Relaxed structures: SrTiO3

One point defect at a time was put into SrTiO3: O vacancy; Ti vacancy; Sr-on-Ti antisite. The perfect cell has 40 atoms. Its lattice was held, and the atoms relaxed.

A neutral Sr-on-Ti antisite in SrTiO3 (Pm-3m), 40-atom cell, spin-polarized, relaxed in PBE (VASP):
{"group": "Pm-3m", "cell": {"a": 7.882}, "sites": [["O", "6e", 0, 0, 0.2723], ["O", "6f", 0.2514, 0.5, 0.5], ["O", "12h", 0, 0.2534, 0.5], ["Sr", "1a", 0, 0, 0], ["Sr", "8g", 0.2537, 0.2537, 0.2537], ["Ti", "1b", 0.5, 0.5, 0.5], ["Ti", "3c", 0, 0.5, 0.5], ["Ti", "3d", 0, 0, 0.5]]}
